Computed properties of YTi2Co2 (I4/mmm)

The starting structure is a calculated one from the Open Quantum Materials Database.

Method
VASP relaxed the cell in PBEsol, with PBE PAW potentials (Ti_sv, Co, Y_sv), a 500 eV cutoff, Gaussian smearing of 0.1 eV. That geometry also served for r2SCAN (VASP). A copy was also relaxed with the machine-learned potential MACE-MPA-0.

Computing times, on virtual CPUs of a shared AMD EPYC server
Method | k-points | One run
PBEsol (VASP) | 10×10×10 | not given
r2SCAN (VASP) | 10×10×10 | not given
TM (VASP) | 10×10×10 | not given
RPA@r2SCAN (VASP) | n/a | not given
MACE-MPA-0 | n/a | under 1 s on 1 CPU
PBEsol+DMFT (w2dynamics) | 10×10×10 | 12 min on 8 CPUs
One run is the wall time to compute the 5-atom cell from scratch, at fixed geometry with those k-points, plus any analysis of its bands, orbitals and charges, which differs between methods. The RPA's time for a cell covers about twenty starts of its program, on the primitive cell and several k-meshes, which count as one run. DMFT's k-points and times are for primitive cells, which can have fewer atoms, and one run covers its bands and all the iterations of its loop.

The properties listed below are for a state with no moment on Co. The density of states is a broadened average over interpolated bands, and can be 20% or more from the value at the Fermi level itself.

Structure
The crystal is tetragonal (I4/mmm). Its primitive cell in extended XYZ format, in Å:
5
Lattice="0 -4.0848 0 -4.0848 0 0 2.0424 -2.0424 -4.8757" pbc="T T T"
Ti -2.042 -4.085 -2.438
Ti 0 -2.042 -2.438
Co -2.042 -2.042 -1.129
Co 0 -4.085 -3.746
Y 0 0 0

Stability
At 0 K, MACE-MPA-0 finds no imaginary vibration in a supercell of 40 atoms. The RPA's numerical error is about 5 meV per atom in a crystal with a clear gap and 15 in one without, or at times three times that, so it doesn't resolve smaller differences. Its formation energies count from magnetic elements whose own energies can be 0.1 to 0.2 eV per atom off. In RPA@r2SCAN (VASP), at the PBEsol geometry and so with some strain energy, this crystal's formation energy from the elements is −0.203 eV/atom.

Properties
Property | PBEsol | MACE-MPA-0 | r2SCAN
Formation energy (eV/atom) | −0.318 | −0.317 | n/a
Volume per atom (Å³) | 16.27 | 17.20 | n/a
Bulk modulus (GPa) | n/a | 121 | n/a
Density of states at E_F (states/eV per atom) | 0.85 | n/a | 0.76

It has no band gap in PBEsol, and the states at the Fermi level are mainly Ti d and Co d. Dynamical mean-field theory (PBEsol+DMFT in w2dynamics; U = 7.3 eV and J = 0.88 eV on Co d; U = 3.7 eV and J = 0.57 eV on Ti d) describes the paramagnet at 600 K. Such results depend on U and J. The paramagnet is a Fermi liquid. It has a mass enhancement of 1.2 and no large unscreened d moment.